Relaxed structures: Ni3Cu3Al2

One point defect at a time was put into Ni3Cu3Al2: Al vacancy; Cu-on-Ni antisite (site 1 of 3); Cu vacancy (next to 4 Al, 2 Cu and 6 Ni). The perfect cell has 32 atoms. Its lattice was held, and the atoms relaxed.

A neutral Al vacancy in Ni3Cu3Al2 (P-4m2), 32-atom cell, relaxed in PBEsol:
{"group": "Imm2", "cell": {"a": 7.306, "b": 7.306, "c": 13.635}, "sites": [["Al", "2a", 0, 0, 0.3703], ["Al", "2a", 0, 0, 0.8708], ["Al", "2b", 0, 0.5, 0.8719], ["Al", "8e", 0.2498, 0.2505, 0.6287], ["Cu", "2a", 0, 0, 0.1254], ["Cu", "2a", 0, 0, 0.63], ["Cu", "2b", 0, 0.5, 0.1249], ["Cu", "2b", 0, 0.5, 0.6266], ["Cu", "4c", 0.2399, 0.5, 0.4965], ["Cu", "4c", 0.2492, 0, 0.4993], ["Cu", "8e", 0.2435, 0.2536, 0.3735], ["Ni", "4c", 0.2417, 0.5, 0.252], ["Ni", "4c", 0.2497, 0, 0.2509], ["Ni", "4d", 0, 0.2465, 0.5015], ["Ni", "4d", 0, 0.248, 0.9979], ["Ni", "4d", 0, 0.2509, 0.7519], ["Ni", "4d", 0, 0.2542, 0.2498]]}

A neutral Cu-on-Ni antisite (site 1 of 3) in Ni3Cu3Al2 (P-4m2), 32-atom cell, relaxed in PBEsol:
{"group": "I-4m2", "cell": {"a": 7.306, "c": 13.635}, "sites": [["Al", "8i", 0, 0.2461, 0.3735], ["Al", "8i", 0, 0.2497, 0.871], ["Cu", "2a", 0, 0, 0], ["Cu", "2b", 0, 0, 0.5], ["Cu", "2c", 0, 0.5, 0.25], ["Cu", "4f", 0, 0.5, 0.5003], ["Cu", "8i", 0, 0.2504, 0.1252], ["Cu", "8i", 0, 0.2508, 0.6265], ["Ni", "2d", 0, 0.5, 0.75], ["Ni", "4e", 0, 0, 0.2497], ["Ni", "8g", 0.2497, 0.2497, 0], ["Ni", "8h", 0.2489, 0.2511, 0.25]]}

A neutral Cu vacancy (next to 4 Al, 2 Cu and 6 Ni) in Ni3Cu3Al2 (P-4m2), 32-atom cell, relaxed in PBEsol:
{"group": "Imm2", "cell": {"a": 7.306, "b": 7.306, "c": 13.635}, "sites": [["Al", "2a", 0, 0, 0.3707], ["Al", "2a", 0, 0, 0.8701], ["Al", "2b", 0, 0.5, 0.3719], ["Al", "2b", 0, 0.5, 0.8711], ["Al", "8e", 0.2446, 0.2546, 0.1288], ["Cu", "2a", 0, 0, 0.1265], ["Cu", "2a", 0, 0, 0.6267], ["Cu", "2b", 0, 0.5, 0.6259], ["Cu", "4c", 0.2464, 0.5, 0.0011], ["Cu", "4c", 0.2496, 0, 0.0007], ["Cu", "8e", 0.2499, 0.2503, 0.8738], ["Ni", "4c", 0.2474, 0.5, 0.2497], ["Ni", "4c", 0.2498, 0.5, 0.7491], ["Ni", "4d", 0, 0.2489, 0.5008], ["Ni", "4d", 0, 0.2504, 0.7489], ["Ni", "4d", 0, 0.2508, 0], ["Ni", "4d", 0, 0.2519, 0.2499]]}
